Ti3VSe3Te5 (P3m1)

Ti3VSe3Te5 was built from Mo3VSe3Te5 (P3m1; itself made from MoTe2 by substitution) by replacing Mo by Ti.

Method
r2SCAN+rVV10: meta-GGA DFT (VASP), gave the structure
rev-vdW-DF2: plane-wave DFT (VASP), relaxed for itself
BEEF-vdW: plane-wave DFT (VASP), at the r2SCAN+rVV10 geometry

Computing times, on virtual CPUs of a shared Intel Xeon server
Method | k-points | One run
r2SCAN+rVV10 (VASP) | 11×11×1 | not given
rev-vdW-DF2 (VASP) | 11×11×1 | not given
BEEF-vdW (VASP) | 11×11×1 | not given
HSE06 (VASP) | 6×6×1 | not given
PBEsol+DMFT (w2dynamics) | 10×10×2 | 9.3 min on 16 CPUs
One run is the wall time to compute the 12-atom cell from scratch, at fixed geometry with those k-points, plus any analysis of its bands, orbitals and charges, which differs between methods. DMFT's k-points and times are for primitive cells, which can have fewer atoms, and one run covers its bands and all the iterations of its loop.

r2SCAN+rVV10 tends to overstate a metal's moments. BEEF-vdW is a GGA with nonlocal correlation for dispersion forces, fitted with surface chemistry in mind. The density of states is a broadened average over interpolated bands, and can be 20% or more from the value at the Fermi level itself. The spins were started parallel, and another order may lie lower.

Structure
The crystal is trigonal (P3m1). Its primitive cell in POSCAR format:
Ti3VSe3Te5
1.0
3.6249 0 0
-1.8125 3.1393 0
0 0 26.9932
V Se Ti Te
1 3 3 5
Direct
0.3333 0.6667 0.1099
0.6667 0.3333 0.0569
0.6667 0.3333 0.6924
0.3333 0.6667 0.9407
0.6667 0.3333 0.3715
0.3333 0.6667 0.638
0.6667 0.3333 0.8864
0.3333 0.6667 0.3047
0.6667 0.3333 0.1761
0.3333 0.6667 0.4382
0.3333 0.6667 0.8168
0.6667 0.3333 0.5684

Properties
Property | Method and value
Formation energy (eV/atom) | r2SCAN+rVV10 gives −0.799, rev-vdW-DF2 gives −0.675
Spin moment per atom (μB) | r2SCAN+rVV10 gives 0.08, rev-vdW-DF2 gives 0.07, BEEF-vdW gives 0.08
Volume per atom (Å³) | r2SCAN+rVV10 gives 25.60, rev-vdW-DF2 gives 24.81
Density of states within 0.4 eV of E_F (states/eV per atom) | r2SCAN+rVV10 gives 0.43, rev-vdW-DF2 gives 0.66, BEEF-vdW gives 0.60

It has no band gap in r2SCAN+rVV10, and the states at the Fermi level are mainly Ti d and V d. Dynamical mean-field theory (PBEsol+DMFT in w2dynamics; U = 3.7 eV and J = 0.57 eV on Ti d; U = 4.9 eV and J = 0.64 eV on V d; a static U of 3 eV on Se p and 2 eV on Te p) describes the paramagnet at 600 K. Such results depend on U and J, and some true Mott insulators stay metals. The paramagnet is a metal whose quasiparticles are damped, so its mass enhancement is rough. It has a mass enhancement of 1.6 and unscreened d moments of up to 0.8 μB.